Relaxed structures: GeSiO4

In GeSiO4, one Si atom in 4 was replaced by Al, In or Sb. All runs used one cell of 24 atoms, in which the atoms and the lattice relaxed.

Al substituting for Si in GeSiO4 (C2221), 1 in 4, spin-polarized, relaxed in PBEsol:
{"group": "C2", "cell": {"a": 15.799, "b": 7.189, "c": 7.197, "beta": 117.09}, "sites": [["Al", "2a", 0, 0.0649, 0], ["Ge", "4c", 0.1249, 0.3825, 0.321], ["Ge", "4c", 0.1266, 0.8671, 0.807], ["O", "4c", 0.0207, 0.4318, 0.34], ["O", "4c", 0.0271, 0.9225, 0.8379], ["O", "4c", 0.0964, 0.6838, 0.6286], ["O", "4c", 0.1014, 0.1964, 0.1518], ["O", "4c", 0.1543, 0.574, 0.2116], ["O", "4c", 0.1588, 0.0521, 0.6944], ["O", "4c", 0.2225, 0.3345, 0.5612], ["O", "4c", 0.2268, 0.8045, 0.0367], ["Si", "2b", 0, 0.5626, 0.5], ["Si", "4c", 0.2499, 0.6871, 0.248]]}

In substituting for Si in GeSiO4 (C2221), 1 in 4, spin-polarized, relaxed in PBEsol:
{"group": "C2", "cell": {"a": 16.082, "b": 7.145, "c": 7.299, "beta": 116.77}, "sites": [["Ge", "4c", 0.1278, 0.3546, 0.9181], ["Ge", "4c", 0.1295, 0.8928, 0.4646], ["In", "2a", 0, 0.6774, 0], ["O", "4c", 0.0198, 0.3305, 0.6998], ["O", "4c", 0.0281, 0.8285, 0.2544], ["O", "4c", 0.0962, 0.0807, 0.5717], ["O", "4c", 0.1204, 0.5345, 0.0701], ["O", "4c", 0.1512, 0.1491, 0.0653], ["O", "4c", 0.1724, 0.7186, 0.6536], ["O", "4c", 0.2188, 0.3946, 0.8537], ["O", "4c", 0.2232, 0.9665, 0.4216], ["Si", "2b", 0, 0.1989, 0.5], ["Si", "4c", 0.2464, 0.0614, 0.2479]]}

Sb substituting for Si in GeSiO4 (C2221), 1 in 4, spin-polarized, relaxed in PBEsol:
{"group": "C2", "cell": {"a": 16.256, "b": 6.965, "c": 7.278, "beta": 114.3}, "sites": [["Ge", "4c", 0.1277, 0.864, 0.8095], ["Ge", "4c", 0.1365, 0.3817, 0.3543], ["O", "4c", 0.029, 0.4216, 0.3526], ["O", "4c", 0.0326, 0.9257, 0.8499], ["O", "4c", 0.0904, 0.6813, 0.6294], ["O", "4c", 0.1261, 0.171, 0.2131], ["O", "4c", 0.1593, 0.576, 0.2306], ["O", "4c", 0.1632, 0.0538, 0.703], ["O", "4c", 0.2225, 0.7873, 0.0183], ["O", "4c", 0.2241, 0.3599, 0.5929], ["Sb", "2a", 0, 0.1178, 0], ["Si", "2b", 0, 0.558, 0.5], ["Si", "4c", 0.2479, 0.6898, 0.2382]]}
